Relaxed structures: InGa2NAs2

In InGa2NAs2, every In atom was replaced by Al or Sb. Each began in the structure of InGa2NAs2, and the atoms and the lattice relaxed within its symmetry.

InGa2NAs2 (Imm2), relaxed in rMS-RPBEl (VASP):
{"group": "Imm2", "cell": {"a": 3.839, "b": 3.933, "c": 16.325}, "sites": [["As", "2a", 0, 0, 0.0832], ["As", "2a", 0, 0, 0.4046], ["Ga", "2b", 0, 0.5, 0.3162], ["Ga", "2b", 0, 0.5, 0.9961], ["In", "2b", 0, 0.5, 0.6906], ["N", "2a", 0, 0, 0.7593]]}

AlGa2NAs2 (Imm2), relaxed in HSE06 (our DFT code):
{"group": "Imm2", "cell": {"a": 3.71, "b": 3.779, "c": 15.47}, "sites": [["Al", "2b", 0, 0.5, 0.3064], ["As", "2a", 0, 0, 0.0948], ["As", "2a", 0, 0, 0.4027], ["Ga", "2b", 0, 0.5, 0.6922], ["Ga", "2b", 0, 0.5, 0.9989], ["N", "2a", 0, 0, 0.755]]}

AlGa2NAs2 (Imm2), relaxed in LDA (CP2K):
{"group": "Imm2", "cell": {"a": 3.676, "b": 3.753, "c": 15.343}, "sites": [["Al", "2a", 0, 0, 0.3066], ["As", "2b", 0, 0.5, 0.0943], ["As", "2b", 0, 0.5, 0.4026], ["Ga", "2a", 0, 0, 0.6921], ["Ga", "2a", 0, 0, 0.9989], ["N", "2b", 0, 0.5, 0.7555]]}

SbGa2NAs2 (Imm2), unstable to distortion according to a learned potential, relaxed in rMS-RPBEl (VASP):
{"group": "Imm2", "cell": {"a": 3.726, "b": 4.168, "c": 16.371}, "sites": [["As", "2a", 0, 0, 0.0805], ["As", "2a", 0, 0, 0.4029], ["Ga", "2b", 0, 0.5, 0.3155], ["Ga", "2b", 0, 0.5, 0.9957], ["N", "2a", 0, 0, 0.7535], ["Sb", "2b", 0, 0.5, 0.7018]]}

SbGa2NAs2 (Imm2), unstable to distortion according to a learned potential, relaxed in HSE06 (our DFT code):
{"group": "Imm2", "cell": {"a": 3.687, "b": 4.138, "c": 16.285}, "sites": [["As", "2b", 0, 0.5, 0.0802], ["As", "2b", 0, 0.5, 0.4024], ["Ga", "2a", 0, 0, 0.3159], ["Ga", "2a", 0, 0, 0.9955], ["N", "2b", 0, 0.5, 0.7543], ["Sb", "2a", 0, 0, 0.7017]]}

SbGa2NAs2 (Imm2), unstable to distortion according to a learned potential, relaxed in LDA (CP2K):
{"group": "Imm2", "cell": {"a": 3.662, "b": 4.132, "c": 16.108}, "sites": [["As", "2a", 0, 0, 0.0789], ["As", "2a", 0, 0, 0.4022], ["Ga", "2b", 0, 0.5, 0.3169], ["Ga", "2b", 0, 0.5, 0.9954], ["N", "2a", 0, 0, 0.7553], ["Sb", "2b", 0, 0.5, 0.7012]]}
